Crystal record: Y2FeCoO6 (P21/c)

The starting structure is that of La2CoMnO6 (P21/c), with Mn replaced by Fe, and La replaced by Y.

VASP relaxed the atoms and the lattice in PBE+U, with PBE PAW potentials (O, Fe_pv, Co, Y_sv), a 520 eV cutoff, Gaussian smearing of 0.05 eV, U = 5.3 eV on Fe d, U = 3.32 eV on Co d and 5×4×3 k-points along the computed cell's own vectors. r2SCAN was run once at that geometry, with no U, from the same starting spins. The spins are collinear and spin–orbit coupling is left out, so no moment has an orbital part. An atom's moment is the part within a sphere round it, so the atoms' moments needn't add up to the cell's. In a test, such moments on V to Ni lay typically 0.2 to 0.4 μB from measured ordered moments. In a test, a search of spin orders like the one below ended with antiparallel spins for three in four known antiferromagnets, and with parallel ones for seven in eight ferromagnets.

Computing times, on virtual CPUs of a shared server
Method | k-points | Work | Runs | Total CPU time
PBE+U (VASP) | 5×4×3 | 1 cell of 20 atoms, relaxed | 19 | 17 h
r2SCAN (VASP) | 5×4×3 | 1 cell of 20 atoms, fixed geometry | 1 | 78 min
A total includes any relaxation, mostly from another method's geometry, and further runs for band edges, spin states, other properties or references, whose cells and meshes can differ.

The PBE+U formation energy is against the pure elements, each relaxed by the same method but with no U on Fe or Co. It includes the fitted corrections of Wang et al. (2021) that the Materials Project uses: −0.687 eV for each O, −2.256 eV for each Fe and −1.638 eV for each Co. In a test on known compounds, such values lay typically 0.05 eV per atom from measured enthalpies, and over 0.18 in one case of ten. It doesn't show whether the crystal is stable against other compounds.

The crystal is monoclinic, P21/c (No. 14), with a = 5.256 Å, b = 5.549 Å, c = 9.164 Å, β = 124.6°. These and the sites are of the conventional cell, and the computed one has 20 atoms.

Element | Site | Position | Spin moment in PBE+U (μB) | Spin moment in r2SCAN (μB)
O | 4e | 0.1493, 0.4657, 0.2551 | 0.08 | 0.10
O | 4e | 0.3652, 0.2980, 0.0547 | 0.08 | 0.10
O | 4e | 0.2527, 0.8058, 0.0536 | 0.08 | 0.10
Fe | 2c | 0, 0, 1/2 | 4.22 | 3.99
Co | 2b | 1/2, 0, 0 | 0.20 | 0.26
Y | 4e | 0.2691, 0.0695, 0.2503 | 0.01 | 0.01

Property | Method and value
Net spin moment of the 20-atom cell | PBE+U gives 10.00 μB, r2SCAN gives 10.00 μB
Formation energy | PBE+U gives −2.771 eV/atom
Volume | PBE+U gives 11.00 Å³ per atom

In PBE+U the state given has parallel spins, and a gap at the computed k-points. Its spins started with sizes of 5 μB on Fe and 0.6 μB on Co. The crystal was first relaxed from a start with parallel spins, and one other pattern of signs was then tried at that geometry. The first state is the one given. The other had antiparallel spins that cancel, and lay 26 meV per atom of Fe above it. An order that wasn't tried may lie lower. The same was done from high starting moments on Co, which ended 6 meV per atom higher, with up to 3.0 μB on Co. The relaxation kept the symmetry of the atoms and their starting spins. Any distortions of under 0.02 Å were then averaged out.